Relaxed structures: CaCu2O3

In CaCu2O3, one Ca atom in 8 was replaced by Nb or Ta. All runs used one cell of 48 atoms, in which the atoms and the lattice relaxed.

CaCu2O3 (Pmmn), relaxed in HSEsol:
{"group": "Pmmn", "origin": 2, "cell": {"a": 4.02, "b": 10.158, "c": 3.476}, "sites": [["Ca", "2a", 0.25, 0.25, 0.1146], ["Cu", "4e", 0.25, 0.5845, 0.3797], ["O", "2b", 0.25, 0.75, 0.1643], ["O", "4e", 0.25, 0.0836, 0.5952]]}

Nb substituting for Ca in CaCu2O3 (Pmmn), 1 in 8, relaxed in r2SCAN:
{"group": "Amm2", "cell": {"a": 9.743, "b": 8.562, "c": 14.008}, "sites": [["Ca", "2a", 0, 0, 0.2241], ["Ca", "2a", 0, 0, 0.4758], ["Ca", "2a", 0, 0, 0.7318], ["Ca", "4e", 0.5, 0.2473, 0.775], ["Ca", "4e", 0.5, 0.2474, 0.5248], ["Cu", "4c", 0.331, 0, 0.911], ["Cu", "4c", 0.3321, 0, 0.6552], ["Cu", "4c", 0.3343, 0, 0.152], ["Cu", "4c", 0.3355, 0, 0.4049], ["Cu", "8f", 0.1641, 0.2372, 0.3434], ["Cu", "8f", 0.1655, 0.2431, 0.5895], ["Nb", "2a", 0, 0, 0.9839], ["O", "2b", 0.5, 0, 0.2187], ["O", "2b", 0.5, 0, 0.4683], ["O", "2b", 0.5, 0, 0.7158], ["O", "2b", 0.5, 0, 0.9712], ["O", "4c", 0.1359, 0, 0.884], ["O", "4c", 0.1524, 0, 0.0912], ["O", "4c", 0.1578, 0, 0.6029], ["O", "4c", 0.1643, 0, 0.3498], ["O", "4d", 0, 0.2314, 0.0166], ["O", "4d", 0, 0.2473, 0.2752], ["O", "8f", 0.333, 0.2242, 0.8998], ["O", "8f", 0.3339, 0.2236, 0.1486]]}

Nb substituting for Ca in CaCu2O3 (Pmmn), 1 in 8, relaxed in PBEsol:
{"group": "Amm2", "cell": {"a": 9.685, "b": 8.531, "c": 13.984}, "sites": [["Ca", "2a", 0, 0, 0.2239], ["Ca", "2a", 0, 0, 0.476], ["Ca", "2a", 0, 0, 0.7316], ["Ca", "4e", 0.5, 0.2472, 0.5247], ["Ca", "4e", 0.5, 0.2474, 0.7751], ["Cu", "4c", 0.3311, 0, 0.9107], ["Cu", "4c", 0.3323, 0, 0.6552], ["Cu", "4c", 0.3344, 0, 0.1517], ["Cu", "4c", 0.3352, 0, 0.4049], ["Cu", "8f", 0.1636, 0.238, 0.3439], ["Cu", "8f", 0.1656, 0.2427, 0.5892], ["Nb", "2a", 0, 0, 0.9841], ["O", "2b", 0.5, 0, 0.2189], ["O", "2b", 0.5, 0, 0.468], ["O", "2b", 0.5, 0, 0.716], ["O", "2b", 0.5, 0, 0.9715], ["O", "4c", 0.1363, 0, 0.8834], ["O", "4c", 0.1527, 0, 0.091], ["O", "4c", 0.1576, 0, 0.603], ["O", "4c", 0.1638, 0, 0.3498], ["O", "4d", 0, 0.2317, 0.0173], ["O", "4d", 0, 0.2474, 0.2753], ["O", "8f", 0.3336, 0.2244, 0.8999], ["O", "8f", 0.3343, 0.2247, 0.1484]]}

Nb substituting for Ca in CaCu2O3 (Pmmn), 1 in 8, relaxed in HSE06:
{"group": "Amm2", "cell": {"a": 9.676, "b": 8.76, "c": 14.112}, "sites": [["Ca", "2a", 0, 0, 0.2294], ["Ca", "2a", 0, 0, 0.4815], ["Ca", "2a", 0, 0, 0.7375], ["Ca", "4e", 0.5, 0.2462, 0.5184], ["Ca", "4e", 0.5, 0.2472, 0.7699], ["Cu", "4c", 0.3311, 0, 0.9072], ["Cu", "4c", 0.3319, 0, 0.6571], ["Cu", "4c", 0.3344, 0, 0.4059], ["Cu", "4c", 0.3357, 0, 0.1478], ["Cu", "8f", 0.1647, 0.2332, 0.3432], ["Cu", "8f", 0.1653, 0.2424, 0.5923], ["Nb", "2a", 0, 0, 0.9888], ["O", "2b", 0.5, 0, 0.2131], ["O", "2b", 0.5, 0, 0.4681], ["O", "2b", 0.5, 0, 0.7184], ["O", "2b", 0.5, 0, 0.9669], ["O", "4c", 0.1343, 0, 0.8914], ["O", "4c", 0.1528, 0, 0.0954], ["O", "4c", 0.1569, 0, 0.6067], ["O", "4c", 0.1616, 0, 0.3539], ["O", "4d", 0, 0.2285, 0.0192], ["O", "4d", 0, 0.2476, 0.2739], ["O", "8f", 0.3343, 0.2126, 0.8958], ["O", "8f", 0.3372, 0.2109, 0.1444]]}

Nb substituting for Ca in CaCu2O3 (Pmmn), 1 in 8, relaxed in HSEsol:
{"group": "Amm2", "cell": {"a": 9.541, "b": 8.653, "c": 13.883}, "sites": [["Ca", "2a", 0, 0, 0.2653], ["Ca", "2a", 0, 0, 0.5217], ["Ca", "2a", 0, 0, 0.7737], ["Ca", "4e", 0.5, 0.2453, 0.4779], ["Ca", "4e", 0.5, 0.2477, 0.2267], ["Cu", "4c", 0.331, 0, 0.0905], ["Cu", "4c", 0.3322, 0, 0.3418], ["Cu", "4c", 0.3346, 0, 0.5941], ["Cu", "4c", 0.3352, 0, 0.8505], ["Cu", "8f", 0.1643, 0.2343, 0.6573], ["Cu", "8f", 0.1657, 0.2403, 0.4096], ["Nb", "2a", 0, 0, 0.0134], ["O", "2b", 0.5, 0, 0.0292], ["O", "2b", 0.5, 0, 0.2788], ["O", "2b", 0.5, 0, 0.5303], ["O", "2b", 0.5, 0, 0.7838], ["O", "4c", 0.1357, 0, 0.1139], ["O", "4c", 0.1541, 0, 0.908], ["O", "4c", 0.1582, 0, 0.3959], ["O", "4c", 0.163, 0, 0.6494], ["O", "4d", 0, 0.2298, 0.9839], ["O", "4d", 0, 0.2471, 0.7282], ["O", "8f", 0.3331, 0.2136, 0.1009], ["O", "8f", 0.3356, 0.212, 0.8528]]}

Ta substituting for Ca in CaCu2O3 (Pmmn), 1 in 8, relaxed in r2SCAN:
{"group": "Amm2", "cell": {"a": 9.732, "b": 8.571, "c": 14.001}, "sites": [["Ca", "2a", 0, 0, 0.2679], ["Ca", "2a", 0, 0, 0.5245], ["Ca", "2a", 0, 0, 0.7756], ["Ca", "4e", 0.5, 0.2474, 0.2249], ["Ca", "4e", 0.5, 0.2475, 0.4748], ["Cu", "4c", 0.3308, 0, 0.0887], ["Cu", "4c", 0.3322, 0, 0.3445], ["Cu", "4c", 0.3339, 0, 0.848], ["Cu", "4c", 0.3357, 0, 0.5949], ["Cu", "8f", 0.164, 0.2375, 0.6563], ["Cu", "8f", 0.1658, 0.242, 0.4111], ["O", "2b", 0.5, 0, 0.0286], ["O", "2b", 0.5, 0, 0.2836], ["O", "2b", 0.5, 0, 0.5311], ["O", "2b", 0.5, 0, 0.7814], ["O", "4c", 0.1359, 0, 0.1163], ["O", "4c", 0.1509, 0, 0.91], ["O", "4c", 0.1578, 0, 0.3973], ["O", "4c", 0.1647, 0, 0.6506], ["O", "4d", 0, 0.2316, 0.9848], ["O", "4d", 0, 0.2469, 0.7248], ["O", "8f", 0.333, 0.224, 0.0998], ["O", "8f", 0.3336, 0.2236, 0.8512], ["Ta", "2a", 0, 0, 0.0147]]}

Ta substituting for Ca in CaCu2O3 (Pmmn), 1 in 8, relaxed in PBEsol:
{"group": "Amm2", "cell": {"a": 9.677, "b": 8.545, "c": 13.977}, "sites": [["Ca", "2a", 0, 0, 0.2245], ["Ca", "2a", 0, 0, 0.4757], ["Ca", "2a", 0, 0, 0.7321], ["Ca", "4e", 0.5, 0.2473, 0.5249], ["Ca", "4e", 0.5, 0.2475, 0.775], ["Cu", "4c", 0.3311, 0, 0.9109], ["Cu", "4c", 0.3323, 0, 0.6553], ["Cu", "4c", 0.3341, 0, 0.1516], ["Cu", "4c", 0.3354, 0, 0.405], ["Cu", "8f", 0.1636, 0.2382, 0.3442], ["Cu", "8f", 0.1659, 0.2416, 0.5888], ["O", "2b", 0.5, 0, 0.2189], ["O", "2b", 0.5, 0, 0.4686], ["O", "2b", 0.5, 0, 0.7164], ["O", "2b", 0.5, 0, 0.9716], ["O", "4c", 0.1362, 0, 0.883], ["O", "4c", 0.1514, 0, 0.09], ["O", "4c", 0.1576, 0, 0.603], ["O", "4c", 0.1642, 0, 0.3495], ["O", "4d", 0, 0.2321, 0.0161], ["O", "4d", 0, 0.247, 0.2755], ["O", "8f", 0.3336, 0.224, 0.9001], ["O", "8f", 0.3342, 0.2243, 0.1486], ["Ta", "2a", 0, 0, 0.9855]]}

Ta substituting for Ca in CaCu2O3 (Pmmn), 1 in 8, relaxed in HSE06:
{"group": "Amm2", "cell": {"a": 9.652, "b": 8.776, "c": 14.099}, "sites": [["Ca", "2a", 0, 0, 0.2291], ["Ca", "2a", 0, 0, 0.481], ["Ca", "2a", 0, 0, 0.7379], ["Ca", "4e", 0.5, 0.246, 0.5192], ["Ca", "4e", 0.5, 0.2475, 0.77], ["Cu", "4c", 0.3308, 0, 0.9081], ["Cu", "4c", 0.332, 0, 0.6576], ["Cu", "4c", 0.3348, 0, 0.4059], ["Cu", "4c", 0.3354, 0, 0.1476], ["Cu", "8f", 0.1642, 0.2344, 0.3444], ["Cu", "8f", 0.1661, 0.2395, 0.5911], ["O", "2b", 0.5, 0, 0.2135], ["O", "2b", 0.5, 0, 0.4691], ["O", "2b", 0.5, 0, 0.7195], ["O", "2b", 0.5, 0, 0.9679], ["O", "4c", 0.1349, 0, 0.8892], ["O", "4c", 0.1514, 0, 0.0934], ["O", "4c", 0.1568, 0, 0.6064], ["O", "4c", 0.1624, 0, 0.3529], ["O", "4d", 0, 0.2292, 0.0171], ["O", "4d", 0, 0.2463, 0.2745], ["O", "8f", 0.3343, 0.2121, 0.8966], ["O", "8f", 0.3369, 0.211, 0.1448], ["Ta", "2a", 0, 0, 0.9906]]}

Ta substituting for Ca in CaCu2O3 (Pmmn), 1 in 8, relaxed in HSEsol:
{"group": "Amm2", "cell": {"a": 9.529, "b": 8.662, "c": 13.874}, "sites": [["Ca", "2a", 0, 0, 0.2263], ["Ca", "2a", 0, 0, 0.4779], ["Ca", "2a", 0, 0, 0.7348], ["Ca", "4e", 0.5, 0.2454, 0.5227], ["Ca", "4e", 0.5, 0.2479, 0.7733], ["Cu", "4c", 0.3308, 0, 0.9098], ["Cu", "4c", 0.3323, 0, 0.6584], ["Cu", "4c", 0.3349, 0, 0.1495], ["Cu", "4c", 0.335, 0, 0.4062], ["Cu", "8f", 0.164, 0.2353, 0.3437], ["Cu", "8f", 0.1664, 0.2381, 0.5895], ["O", "2b", 0.5, 0, 0.2164], ["O", "2b", 0.5, 0, 0.4706], ["O", "2b", 0.5, 0, 0.7219], ["O", "2b", 0.5, 0, 0.9708], ["O", "4c", 0.1362, 0, 0.8844], ["O", "4c", 0.153, 0, 0.0906], ["O", "4c", 0.1581, 0, 0.6039], ["O", "4c", 0.1638, 0, 0.3499], ["O", "4d", 0, 0.2303, 0.0145], ["O", "4d", 0, 0.2462, 0.2726], ["O", "8f", 0.3332, 0.2132, 0.8997], ["O", "8f", 0.3354, 0.2119, 0.1475], ["Ta", "2a", 0, 0, 0.988]]}
